Relaxed structures: W3Re

In W3Re, every Re atom was replaced by Mn, Mo, Tc or Ru. Each began in the structure of W3Re, and the atoms and the lattice relaxed within its symmetry.

W3Re (Pm-3n), relaxed in PBEsol (Quantum ESPRESSO):
{"group": "Pm-3n", "cell": {"a": 4.992}, "sites": [["Re", "2a", 0, 0, 0], ["W", "6c", 0, 0.5, 0.25]]}

W3Mo (Pm-3n), relaxed in PBEsol (Quantum ESPRESSO):
{"group": "Pm-3n", "cell": {"a": 5.021}, "sites": [["Mo", "2a", 0, 0, 0], ["W", "6c", 0, 0.5, 0.25]]}

W3Ru (Pm-3n), relaxed in PBEsol (Quantum ESPRESSO):
{"group": "Pm-3n", "cell": {"a": 4.959}, "sites": [["Ru", "2a", 0, 0, 0], ["W", "6c", 0, 0.5, 0.25]]}

W3Mn (Pm-3n), held on the lattice of W3Re, spin-polarized, relaxed in PBEsol (Quantum ESPRESSO):
{"group": "Pm-3n", "cell": {"a": 4.992}, "sites": [["Mn", "2a", 0, 0, 0], ["W", "6c", 0, 0.5, 0.25]]}
